Tetragonal Cu8Si3Ge from first principles

Cu8Si3Ge was built from Mg2Ge (Fm-3m) by replacing Mg by Cu, then relaxing it anew from a structure of space group P4/nmm, then replacing 75% of the Ge by Si in an ordered pattern.

Method
r2SCAN: meta-GGA DFT (VASP), gave the structure
HSE06: hybrid DFT (VASP), at the r2SCAN geometry
PBEsol: plane-wave DFT (GPAW), relaxed for itself
PET-OMAD-S: machine-learned potential, relaxed for itself

Computing times, on virtual CPUs of a shared Intel Xeon server
Method | k-points | One run
r2SCAN (VASP) | 6×6×6 | not given
r2SCAN (GPAW) | 6×6×6 | 3.5 min on 8 CPUs
PBEsol (GPAW) | 6×6×6 | 2.2 min on 4 CPUs
HSE06 (VASP) | 6×6×6 | not given
PET-OMAD-S | n/a | under 1 s on 1 CPU
One run is the wall time to compute the 12-atom cell from scratch, at fixed geometry with those k-points, plus any analysis of its bands, orbitals and charges, which differs between methods. HSE06 (VASP) takes its exact exchange from every second k-point along each axis.

HSE06 tends to make a metal's bands too wide and its moments too large, so a GGA is often nearer to measurement. The density of states is a broadened average over interpolated bands, and can be 20% or more from the value at the Fermi level itself. The k-mesh alone can make changes of about 3% in the density of states, so its trend here is hardly resolved.

Structure
{"space_group": "I4mm (No. 107)", "abc_angstrom": [5.146, 5.146, 11.697], "angles": [90, 90, 90], "sites": [["Cu", "8c", 0.2493, 0.2493, 0.2485], ["Cu", "4b", 0, 0.5, 0.4054], ["Cu", "2a", 0, 0, 0.5932], ["Cu", "2a", 0, 0, 0.0997], ["Si", "4b", 0, 0.5, 0.1059], ["Si", "2a", 0, 0, 0.3926], ["Ge", "2a", 0, 0, 0.8982]]}

Stability
At 0 K, PET-OMAD-S finds almost no stiffness against one strain. In r2SCAN it is unstable against its elements.

Properties
Method | Formation energy (eV/atom) | Volume per atom (Å³) | Density of states within 0.4 eV of E_F (states/eV per atom)
r2SCAN | 0.061 | 12.90 | 0.31
HSE06 | n/a | n/a | 0.25
PBEsol | −0.003 | 12.84 | 0.32
PET-OMAD-S | −0.021 | 12.74 | n/a

It has no band gap in r2SCAN. It has none in HSE06 either.